Relaxed structures: SnSSe

Biaxial strain was applied to a sheet of SnSSe in its plane. Positive strain is tensile. Only the atoms relaxed in the strained cells.

A sheet of SnSSe, -2% biaxial strain in its plane, relaxed in PBEsol (VASP):
3
Lattice="3.6504 0 0 -1.8252 3.1613 0 0 0 16.0752" pbc="T T F"
Se 1.825 1.054 6.481
Sn 0 0 8.116
S 0 2.108 9.595

A sheet of SnSSe, -1% biaxial strain in its plane, relaxed in PBEsol (VASP):
3
Lattice="3.6876 0 0 -1.8438 3.1936 0 0 0 16.0752" pbc="T T F"
Se 1.844 1.065 6.494
Sn 0 0 8.116
S 0 2.129 9.582
